WRh2 (I41/amd)

The starting structure is a calculated one from the Alexandria database (agm003212320).

How was it computed?
Structure relaxed by r2SCAN in our DFT code. Also run on that structure: the hybrid HSE06 (our DFT code). Relaxed separately: PBEsol (our DFT code) and the machine-learned potential PET-MAD-S 1.6.

Computing times, on virtual CPUs of a shared AMD EPYC server
Method | k-points | One run
r2SCAN (our DFT code) | 8×8×8 | 2.3 min on 1 CPU
r2SCAN (VASP) | 8×8×8 | not given
PBEsol (our DFT code) | 8×8×8 | 91 s on 1 CPU
r2SCAN+SOC (our DFT code) | 8×8×8 | 2.9 min on 6 CPUs
HSE06 (our DFT code) | 8×8×8 | 71 s on 16 CPUs
PET-MAD-S 1.6 | n/a | under 1 s on 1 CPU
One run is the wall time to compute the 12-atom cell from scratch, at fixed geometry with those k-points, plus any analysis of its bands, orbitals and charges, which differs between methods.

HSE06 tends to make a metal's bands too wide and its moments too large, so a GGA is often nearer to measurement. The density of states is a broadened average over interpolated bands, and can be 20% or more from the value at the Fermi level itself.

Where are the atoms?
The crystal is tetragonal, I41/amd (No. 141, origin choice 1), with a = 3.862 Å, c = 22.999 Å. Its sites are Rh 8e (0, 0, 0.2518), 8e (0, 0, 0.4166); W 8e (0, 0, 0.0832).

What does the calculation predict?
Property | r2SCAN | HSE06 | PBEsol | PET-MAD-S 1.6
Formation energy (eV/atom) | −0.182 | n/a | −0.202 | −0.191
Volume per atom (Å³) | 14.30 | n/a | 14.11 | 14.28
Bulk modulus (GPa) | n/a | n/a | 315 | 261
Density of states within 0.4 eV of E_F (states/eV per atom) | 0.72 | 0.51 | 0.78 | n/a
Shear modulus (GPa) | n/a | n/a | 170 | 133
Debye temperature from elasticity (K) | n/a | n/a | 458 | 406
Highest phonon at Γ (cm⁻¹) | n/a | n/a | 244 | 232

It has no band gap in r2SCAN, and the states at the Fermi level are mainly Rh d and W d. It has none in HSE06 either.

What is known of its stability?
At 0 K, PBEsol finds no imaginary vibration at the zone centre.